Magnetic moments of Mg23Eu6B (Fm-3m)

The starting structure is that of Mg23Gd6C (Fm-3m), with Gd replaced by Eu, and C replaced by B.

VASP relaxed the atoms and the lattice in PBE+U, with PBE PAW potentials (B, Mg, Eu), a 520 eV cutoff, Gaussian smearing of 0.1 eV, U = 6 eV on Eu f and 3×3×3 k-points along the computed cell's own vectors. The spins are collinear and spin–orbit coupling is left out, so no moment has an orbital part. An atom's moment is the part within a sphere round it, so the atoms' moments needn't add up to the cell's. In a test, a search of spin orders like the one below ended with antiparallel spins for three in four known antiferromagnets, and with parallel ones for seven in eight ferromagnets.

Computing times, on virtual CPUs of a shared Intel Xeon server
Method | k-points | Work | Runs | Total CPU time
PBE+U (VASP) | 3×3×3 | 1 cell of 30 atoms, relaxed | 4 | 20 h
A total includes any relaxation, mostly from another method's geometry, and further runs for band edges, spin states, other properties or references, whose cells and meshes can differ.

The PBE+U formation energy is against the pure elements, each relaxed by the same method, and has no fitted corrections. In a test on known compounds, such values lay typically 0.05 eV per atom from measured enthalpies, and over 0.18 in one case of ten. It doesn't show whether the crystal is stable against other compounds.

The crystal is cubic, Fm-3m (No. 225), with a = 14.732 Å. These and the sites are of the conventional cell, and the computed one has 30 atoms.

Element | Site | Position | Spin moment in PBE+U (μB)
B | 4a | 0, 0, 0 | 0.27
Mg | 32f | 0.1743, 0.1743, 0.1743 | 0.00
Mg | 32f | 0.1204, 0.1204, 0.3796 | 0.00
Mg | 24d | 0, 1/4, 1/4 | 0.00
Mg | 4b | 0, 0, 1/2 | −0.01
Eu | 24e | 0, 0, 0.1942 | 6.78

Net spin moment of the 30-atom cell: PBE+U gives 45.07 μB
Formation energy: PBE+U gives −0.022 eV/atom
Volume: PBE+U gives 26.64 Å³ per atom

In PBE+U the state given has parallel spins, and no gap or one of under 0.1 eV. Its spins started with sizes of 7 μB on Eu. The crystal was first relaxed from a start with parallel spins, and two other patterns of signs were then tried at that geometry. The first state is the one given. The nearest other had antiparallel spins that don't cancel, with a net moment of 30.56 μB for this cell, and lay 4 meV per atom of Eu above it. So small a difference leaves the true order open. The relaxation kept the symmetry of the atoms and their starting spins. Any distortions of under 0.02 Å were then averaged out.